Relaxed structures: HfPtS3Te

A uniaxial stress strained HfPtS3Te along [0001]. Positive strain is tensile. Indices refer to the conventional cell of the ordered crystal (P3m1). The atoms and the rest of the lattice relaxed, so that the only stress is the imposed one.

HfPtS3Te (P3m1), relaxed in LDA (GPAW):
{"group": "P3m1", "cell": {"a": 3.649, "c": 10.989}, "sites": [["Hf", "1b", "1/3", "2/3", 0.9896], ["Pt", "1b", "1/3", "2/3", 0.5178], ["S", "1a", 0, 0, 0.8627], ["S", "1c", "2/3", "1/3", 0.1196], ["S", "1c", "2/3", "1/3", 0.627], ["Te", "1a", 0, 0, 0.3833]]}

HfPtS3Te (P3m1), +1.5% uniaxial strain along [0001], relaxed in r2SCAN+rVV10 (VASP):
{"group": "P3m1", "cell": {"a": 3.692, "c": 11.797}, "sites": [["Hf", "1b", "1/3", "2/3", 0.9891], ["Pt", "1b", "1/3", "2/3", 0.5173], ["S", "1a", 0, 0, 0.8712], ["S", "1c", "2/3", "1/3", 0.1099], ["S", "1c", "2/3", "1/3", 0.6219], ["Te", "1a", 0, 0, 0.3906]]}

HfPtS3Te (P3m1), +1.5% uniaxial strain along [0001], relaxed in rev-vdW-DF2 (VASP):
{"group": "P3m1", "cell": {"a": 3.695, "c": 11.65}, "sites": [["Hf", "1b", "1/3", "2/3", 0.9892], ["Pt", "1b", "1/3", "2/3", 0.5179], ["S", "1a", 0, 0, 0.8687], ["S", "1c", "2/3", "1/3", 0.1126], ["S", "1c", "2/3", "1/3", 0.6243], ["Te", "1a", 0, 0, 0.3874]]}

HfPtS3Te (P3m1), +3% uniaxial strain along [0001], relaxed in r2SCAN+rVV10 (VASP):
{"group": "P3m1", "cell": {"a": 3.688, "c": 11.972}, "sites": [["Hf", "1b", "1/3", "2/3", 0.989], ["Pt", "1b", "1/3", "2/3", 0.5174], ["S", "1a", 0, 0, 0.8725], ["S", "1c", "2/3", "1/3", 0.1082], ["S", "1c", "2/3", "1/3", 0.6207], ["Te", "1a", 0, 0, 0.3922]]}

HfPtS3Te (P3m1), +3% uniaxial strain along [0001], relaxed in rev-vdW-DF2 (VASP):
{"group": "P3m1", "cell": {"a": 3.691, "c": 11.822}, "sites": [["Hf", "1b", "1/3", "2/3", 0.989], ["Pt", "1b", "1/3", "2/3", 0.5181], ["S", "1a", 0, 0, 0.8699], ["S", "1c", "2/3", "1/3", 0.1108], ["S", "1c", "2/3", "1/3", 0.6232], ["Te", "1a", 0, 0, 0.389]]}

HfPtS3Te (P3m1), +4.5% uniaxial strain along [0001], relaxed in r2SCAN+rVV10 (VASP):
{"group": "P3m1", "cell": {"a": 3.686, "c": 12.146}, "sites": [["Hf", "1b", "1/3", "2/3", 0.989], ["Pt", "1b", "1/3", "2/3", 0.5174], ["S", "1a", 0, 0, 0.8739], ["S", "1c", "2/3", "1/3", 0.1066], ["S", "1c", "2/3", "1/3", 0.6195], ["Te", "1a", 0, 0, 0.3937]]}

HfPtS3Te (P3m1), +4.5% uniaxial strain along [0001], relaxed in rev-vdW-DF2 (VASP):
{"group": "P3m1", "cell": {"a": 3.688, "c": 11.994}, "sites": [["Hf", "1b", "1/3", "2/3", 0.9889], ["Pt", "1b", "1/3", "2/3", 0.5181], ["S", "1a", 0, 0, 0.8713], ["S", "1c", "2/3", "1/3", 0.1091], ["S", "1c", "2/3", "1/3", 0.622], ["Te", "1a", 0, 0, 0.3905]]}

HfPtS3Te (P3m1), +4.5% uniaxial strain along [0001], relaxed in LDA (GPAW):
{"group": "P3m1", "cell": {"a": 3.639, "c": 11.487}, "sites": [["Hf", "1b", "1/3", "2/3", 0.9891], ["Pt", "1b", "1/3", "2/3", 0.518], ["S", "1a", 0, 0, 0.8673], ["S", "1c", "2/3", "1/3", 0.1136], ["S", "1c", "2/3", "1/3", 0.6237], ["Te", "1a", 0, 0, 0.3884]]}

HfPtS3Te (P3m1), +4.5% uniaxial strain along [0001], other dimensions held, relaxed in r2SCAN+rVV10 (VASP):
{"group": "P3m1", "cell": {"a": 3.696, "c": 12.146}, "sites": [["Hf", "1b", "1/3", "2/3", 0.9888], ["Pt", "1b", "1/3", "2/3", 0.5175], ["S", "1a", 0, 0, 0.8741], ["S", "1c", "2/3", "1/3", 0.106], ["S", "1c", "2/3", "1/3", 0.6193], ["Te", "1a", 0, 0, 0.3944]]}

HfPtS3Te (P3m1), +4.5% uniaxial strain along [0001], other dimensions held, relaxed in rev-vdW-DF2 (VASP):
{"group": "P3m1", "cell": {"a": 3.7, "c": 11.994}, "sites": [["Hf", "1b", "1/3", "2/3", 0.9888], ["Pt", "1b", "1/3", "2/3", 0.5181], ["S", "1a", 0, 0, 0.8717], ["S", "1c", "2/3", "1/3", 0.1086], ["S", "1c", "2/3", "1/3", 0.6215], ["Te", "1a", 0, 0, 0.3912]]}
